Relaxed structures: Ge8SSe7

The amount of Br in Ge8SSe7 was varied, by putting it in place of one Se atom (site 5 of 5) in cells of 32 and 16 atoms. In each cell the atoms and the lattice relaxed.

Ge8SSe7 (Pm), relaxed in LDA (CP2K):
{"group": "Pm", "cell": {"a": 4.267, "b": 7.585, "c": 10.612, "beta": 90.17}, "sites": [["Ge", "1a", 0.6094, 0, 0.378], ["Ge", "1a", 0.8934, 0, 0.8818], ["Ge", "1b", 0.5985, 0.5, 0.3735], ["Ge", "1b", 0.8929, 0.5, 0.8833], ["Ge", "2c", 0.1214, 0.2584, 0.1181], ["Ge", "2c", 0.3895, 0.2507, 0.6201], ["S", "1b", 0.4929, 0.5, 0.1494], ["Se", "1a", 0.5063, 0, 0.143], ["Se", "1a", 0.995, 0, 0.6449], ["Se", "1b", 0.9938, 0.5, 0.6465], ["Se", "2c", 0.0006, 0.252, 0.354], ["Se", "2c", 0.4975, 0.2504, 0.8576]]}

Br substituting for Se (site 5 of 5) in Ge8SSe7 (Pm), 7.14% Br, relaxed in rev-vdW-DF2 (VASP):
32
Lattice="-8.6823 0 -0.0148 -4.3412 7.6981 -0.0074 4.2864 0 -11.006" pbc="T T T"
Ge -0.602 2.002 -9.686
Ge -4.856 2.054 -9.719
Ge -0.515 5.644 -9.712
Ge -4.944 5.696 -9.693
Se -2.3 0 -9.47
Se 2.146 0 -9.484
S -2.204 3.845 -9.367
S -6.545 3.853 -9.375
Se -4.425 1.941 -7.158
Se -8.766 5.757 -7.165
Se -0.086 1.941 -7.139
Se -4.428 5.757 -7.146
Ge -2.7 0 -6.925
Ge 1.606 0 -6.878
Ge -2.656 3.84 -6.919
Ge -6.997 3.858 -6.926
Ge -1.713 1.907 -4.191
Ge -6.21 2.096 -4.195
Ge -1.869 5.602 -4.187
Ge -6.054 5.791 -4.198
Br -4.405 0 -3.916
Se 0.061 0 -3.943
Se -8.655 3.826 -3.902
Se -4.313 3.872 -3.895
Se -6.47 1.935 -1.629
Se -2.085 1.95 -1.594
Se -6.426 5.749 -1.601
Se -10.811 5.763 -1.636
Ge 0.474 0 -1.367
Ge -8.213 3.845 -1.292
Ge -3.872 3.853 -1.285
Ge -3.595 0 -0.828

Br substituting for Se (site 5 of 5) in Ge8SSe7 (Pm), 7.14% Br, relaxed in LDA (CP2K):
32
Lattice="-8.4038 0 -0.0163 -4.2019 7.5569 -0.0081 4.1465 0 -10.6948" pbc="T T T"
Ge -4.681 2.007 -9.47
Ge -0.479 5.55 -9.461
Ge -4.768 5.589 -9.453
Ge -0.566 1.968 -9.445
Se -2.232 0 -9.21
Se 2.077 0 -9.209
S -6.343 3.781 -9.131
S -2.141 3.776 -9.123
Se -4.286 1.904 -6.935
Se -0.091 1.908 -6.926
Se -4.293 5.649 -6.934
Se -8.488 5.653 -6.944
Ge -2.591 0 -6.699
Ge -6.758 3.79 -6.709
Ge -2.556 3.767 -6.701
Ge 1.57 0 -6.635
Ge -1.675 1.873 -4.108
Ge -6.038 2.069 -4.121
Ge -1.836 5.488 -4.112
Ge -5.877 5.684 -4.116
Br -4.247 0 -3.813
Se 0.063 0 -3.843
Se -8.372 3.757 -3.803
Se -4.17 3.8 -3.795
Se -6.258 1.901 -1.576
Se -10.46 5.655 -1.585
Se -2.018 1.916 -1.542
Se -6.22 5.64 -1.55
Ge 0.447 0 -1.295
Ge -7.97 3.771 -1.219
Ge -3.768 3.786 -1.21
Ge -3.516 0 -0.804

Br substituting for Se (site 5 of 5) in Ge8SSe7 (Pm), 14.3% Br, relaxed in rev-vdW-DF2 (VASP):
16
Lattice="-4.2588 0 0.0288 0 -7.7162 0 -0.0322 0 11.1837" pbc="T T T"
Ge -0.47 -5.662 1.357
Ge -0.47 -2.054 1.357
Se -2.164 0 1.53
S -2.139 -3.858 1.666
Se -0.052 -5.772 3.917
Se -0.052 -1.944 3.917
Ge -2.536 -3.858 4.147
Ge -2.591 0 4.14
Ge -1.921 -5.62 6.955
Ge -1.921 -2.097 6.955
Br -4.274 0 7.203
Se -4.241 -3.858 7.275
Se -2.04 -5.761 9.556
Se -2.04 -1.956 9.556
Ge -3.819 -3.858 9.947
Ge -3.597 0 10.221

Br substituting for Se (site 5 of 5) in Ge8SSe7 (Pm), 14.3% Br, relaxed in LDA (CP2K):
16
Lattice="-4.1242 0 0.0288 0 -7.5845 0 -0.0331 0 10.8726" pbc="T T T"
Ge -0.441 -5.574 1.3
Ge -0.441 -2.011 1.3
Se -2.101 0 1.496
S -2.08 -3.792 1.605
Se -0.053 -5.674 3.831
Se -0.053 -1.911 3.831
Ge -2.44 -3.792 4.052
Ge -2.481 0 4.066
Ge -1.875 -5.524 6.713
Ge -1.875 -2.061 6.713
Br -4.132 0 7.004
Se -4.109 -3.792 7.077
Se -1.973 -5.662 9.293
Se -1.973 -1.923 9.293
Ge -3.708 -3.792 9.713
Ge -3.525 0 9.924
